Relaxed structures: CsMgAuS2

In CsMgAuS2, a fraction x of the S atoms was replaced by Se. Every composition used one cell of 10 atoms with 4 of these sites, and the atoms and the lattice relaxed.

Cs2Mg2Au2SeS3 (Cm), relaxed in PBEsol:
{"group": "Cm", "cell": {"a": 14.158, "b": 6.392, "c": 5.947, "beta": 90.13}, "sites": [["Au", "2a", 0.4979, 0.5, 0.512], ["Au", "2a", 0.4996, 0, 0.4968], ["Cs", "2a", 0.2506, 0.5, 0.2769], ["Cs", "2a", 0.2539, 0, 0.7224], ["Mg", "4b", 0.4982, 0.2475, 0.9928], ["S", "2a", 0.1047, 0.5, 0.7957], ["S", "2a", 0.3905, 0.5, 0.8048], ["S", "2a", 0.3944, 0, 0.1979], ["Se", "2a", 0.112, 0, 0.2079]]}

CsMgAuSeS (C2/m), relaxed in PBEsol:
{"group": "C2/m", "cell": {"a": 14.28, "b": 6.449, "c": 5.996, "beta": 90.3}, "sites": [["Au", "2c", 0, 0, 0.5], ["Au", "2d", 0, 0.5, 0.5], ["Cs", "4i", 0.2463, 0.5, 0.279], ["Mg", "4g", 0, 0.255, 0], ["S", "4i", 0.1034, 0.5, 0.7989], ["Se", "4i", 0.1146, 0, 0.2025]]}

Cs2Mg2Au2Se3S (Cm), relaxed in PBEsol:
{"group": "Cm", "cell": {"a": 14.351, "b": 6.473, "c": 6.072, "beta": 90.2}, "sites": [["Au", "2a", 0.0002, 0, 0.4977], ["Au", "2a", 0.002, 0.5, 0.5126], ["Cs", "2a", 0.2465, 0.5, 0.2782], ["Cs", "2a", 0.2499, 0, 0.7195], ["Mg", "4b", 0.0017, 0.2525, 0.9923], ["S", "2a", 0.1065, 0.5, 0.804], ["Se", "2a", 0.1133, 0, 0.2009], ["Se", "2a", 0.3869, 0.5, 0.7937], ["Se", "2a", 0.3913, 0, 0.2089]]}
